Relaxed structures: ZnSnSeTe

In ZnSnSeTe, every Zn atom was replaced by Mg, Hg or Pb. Each began in the structure of ZnSnSeTe, and the atoms and the lattice relaxed within its symmetry.

MgSnSeTe (P3m1), relaxed in r2SCAN+rVV10:
{"group": "P3m1", "cell": {"a": 4.243, "c": 16.22}, "sites": [["Mg", "1b", "1/3", "2/3", 0.6039], ["Mg", "1c", "2/3", "1/3", 0.8488], ["Se", "1a", 0, 0, 0.8902], ["Se", "1c", "2/3", "1/3", 0.3408], ["Sn", "1b", "1/3", "2/3", 0.4206], ["Sn", "1c", "2/3", "1/3", 0.0629], ["Te", "1a", 0, 0, 0.1647], ["Te", "1c", "2/3", "1/3", 0.6681]]}

MgSnSeTe (P3m1), relaxed in rVV10:
{"group": "P3m1", "cell": {"a": 4.31, "c": 16.295}, "sites": [["Mg", "1b", "1/3", "2/3", 0.6037], ["Mg", "1c", "2/3", "1/3", 0.8488], ["Se", "1a", 0, 0, 0.8908], ["Se", "1c", "2/3", "1/3", 0.3375], ["Sn", "1b", "1/3", "2/3", 0.4195], ["Sn", "1c", "2/3", "1/3", 0.0645], ["Te", "1a", 0, 0, 0.1681], ["Te", "1c", "2/3", "1/3", 0.6671]]}
